LiBiMoO6 (Imma)

LiBiMoO6 was modelled from LiSbWO6 (Imma) by replacing Sb by Bi, then replacing W by Mo.

Method
Our DFT code relaxed the cell in r2SCAN, with our DFT code's soft PAW datasets, plane waves to 500 eV, Gaussian smearing of 0.02 eV. That geometry also served for the hybrid HSE06@PBE (GPAW). A copy was also relaxed with PBEsol (our DFT code).

Computing times, on virtual CPUs of a shared Intel Xeon (Granite Rapids) server
Method | k-points | One run
r2SCAN (our DFT code) | 4×4×4 | 65 s on 2 CPUs
r2SCAN (VASP) | 4×4×4 | not given
PBEsol (our DFT code) | 4×4×4 | 2 min on 1 CPU
r2SCAN+rVV10 (our DFT code) | 4×4×4 | 1.7 min on 1 CPU
HSE06@PBE (GPAW) | 2×2×2 | not given
One run is the wall time to compute the 18-atom cell from scratch, at fixed geometry with those k-points, plus any analysis of its bands, orbitals and charges, which differs between methods.

A machine-learned potential finds that this structure, once disturbed, distorts and gains at least 62 meV per atom. Spin-orbit coupling is left out of the properties listed below, though the crystal holds Bi.

Properties
Property | Method and value
Band gap (eV) | r2SCAN gives 1.82, HSE06@PBE gives 2.78, PBEsol gives 1.44
Formation energy (eV/atom) | r2SCAN gives −1.514, PBEsol gives −1.461
Volume per atom (Å³) | r2SCAN gives 15.80, PBEsol gives 15.80
Harmonic-mean electron mass (m_e) | r2SCAN gives 0.992, PBEsol gives 1.071

In r2SCAN the gap is indirect; the valence edge is mainly O p; the conduction edge is mainly O p and Bi s.

Stability
At 0 K, the machine-learned potential PET-MAD-S 1.6+D3(BJ) finds it unstable, with imaginary vibration at the zone centre (down to 344i cm⁻¹).

Structure
The crystal is orthorhombic (Imma). Its primitive cell in POSCAR format:
LiBiMoO6
1.0
-3.6782 3.6925 5.2365
3.6782 -3.6925 5.2365
3.6782 3.6925 -5.2365
Li O Bi Mo
2 12 2 2
Direct
0.5 0.5 0
0 0.5 0.5
0.3343 0.0656 0.6418
0.9008 0.6508 0.25
0.0992 0.3492 0.75
0.6657 0.9344 0.3582
0.6657 0.3075 0.7313
0.0762 0.9344 0.7687
0.9238 0.0656 0.2313
0.3343 0.6925 0.2687
0.7078 0.9578 0.75
0.0762 0.3075 0.1418
0.9238 0.6925 0.8582
0.2922 0.0422 0.25
0 0 0.5
0 0.5 0
0.5 0 0.5
0 0 0